Relaxed structures: BaSi6N8

The amount of C in BaSi6N8 was varied, by putting it in place of one N atom (site 1 of 3) in cells of 30 and 15 atoms. In each cell the atoms and the lattice relaxed.

C substituting for N (site 1 of 3) in BaSi6N8 (Imm2), 6.25% C, spin-polarized, relaxed in r2SCAN (VASP):
30
Lattice="4.6819 2.4442 3.9855 4.6749 -2.4296 -3.9861 0.008 4.8741 -7.9718" pbc="T T T"
N 2.78 3.948 -9.409
N 6.559 3.918 -9.401
Si 3.461 3.222 -7.971
Si 5.883 3.17 -7.979
N 6.579 3.92 -6.563
N 2.788 3.946 -6.527
Si 6.184 0.74 -6.377
Si 3.176 5.641 -6.367
Si 6.195 5.632 -6.372
Si 3.181 0.715 -6.316
N 4.696 0.986 -5.661
N 4.687 5.899 -5.709
Si 1.521 3.177 -5.591
Si 7.869 3.159 -5.643
N 1.904 1.474 -5.385
N 7.48 1.45 -5.45
Ba 4.686 -1.646 -3.988
Ba 4.671 3.213 -3.984
N 1.689 3.919 -3.989
C 7.734 3.91 -3.987
N 1.883 1.471 -2.566
N 7.471 1.452 -2.529
N 4.675 1.035 -2.259
N 4.708 5.847 -2.318
Si 6.176 0.75 -1.591
Si 3.165 0.767 -1.605
N 2.965 1.491 0
N 6.38 1.487 0.002
Si 3.463 3.169 0
Si 5.872 3.161 0.007

C substituting for N (site 1 of 3) in BaSi6N8 (Imm2), 6.25% C, spin-polarized, relaxed in PBE (VASP):
30
Lattice="4.7122 2.4595 4.0151 4.7053 -2.4453 -4.0157 0.0077 4.9051 -8.031" pbc="T T T"
N 6.597 3.941 -9.475
N 2.802 3.971 -9.482
Si 3.478 3.232 -8.032
Si 5.92 3.188 -8.04
N 6.621 3.944 -6.613
N 2.809 3.969 -6.575
Si 3.201 0.722 -6.371
Si 6.225 0.745 -6.426
Si 3.198 5.676 -6.416
Si 6.234 5.667 -6.419
N 4.726 1.004 -5.706
Si 7.917 3.181 -5.675
N 4.717 5.944 -5.746
Si 1.531 3.197 -5.632
N 7.53 1.457 -5.491
N 1.917 1.481 -5.423
Ba 4.718 -1.663 -4.02
Ba 4.703 3.228 -4.012
N 1.712 3.944 -4.019
C 7.766 3.933 -4.016
N 1.893 1.478 -2.582
N 7.523 1.458 -2.545
N 4.707 1.051 -2.281
N 4.737 5.894 -2.331
Si 3.188 0.772 -1.616
Si 6.216 0.755 -1.602
N 2.979 1.499 0
N 6.428 1.494 0.003
Si 3.488 3.188 0
Si 5.909 3.178 0.008

C substituting for N (site 1 of 3) in BaSi6N8 (Imm2), 12.5% C, spin-polarized, relaxed in r2SCAN (VASP):
15
Lattice="-0.0158 -4.9068 0 4.6711 -2.438 4.0074 -4.6869 -2.4687 4.0074" pbc="T T T"
N 0.011 -1.467 1.691
Si -1.51 -1.723 2.341
Si 1.502 -1.707 2.408
N -1.909 -3.424 2.529
N 1.877 -3.415 2.603
Ba 4.656 -6.583 4.007
C -1.658 -5.882 4.007
N 1.659 -5.862 4.007
Si 1.175 -4.176 4.007
Si -1.255 -4.116 4.007
N 1.877 -3.415 5.412
N -1.909 -3.424 5.486
Si 1.486 -6.613 5.607
Si -1.526 -6.63 5.674
N -0.005 -6.374 6.323

C substituting for N (site 1 of 3) in BaSi6N8 (Imm2), 12.5% C, spin-polarized, relaxed in PBE (VASP):
15
Lattice="-0.0155 -4.9376 0 4.701 -2.4538 4.0378 -4.7165 -2.4838 4.0378" pbc="T T T"
N 0.01 -1.465 1.707
Si -1.52 -1.732 2.368
Si 1.513 -1.717 2.427
N -1.918 -3.447 2.547
N 1.889 -3.438 2.622
Ba -4.728 -6.661 4.038
C -1.683 -5.919 4.038
N 1.682 -5.899 4.038
Si -1.269 -4.151 4.038
Si 1.183 -4.206 4.038
N -1.918 -3.447 5.529
N 1.889 -3.438 5.453
Si 1.497 -6.655 5.649
Si -1.536 -6.669 5.708
N -0.005 -6.403 6.369
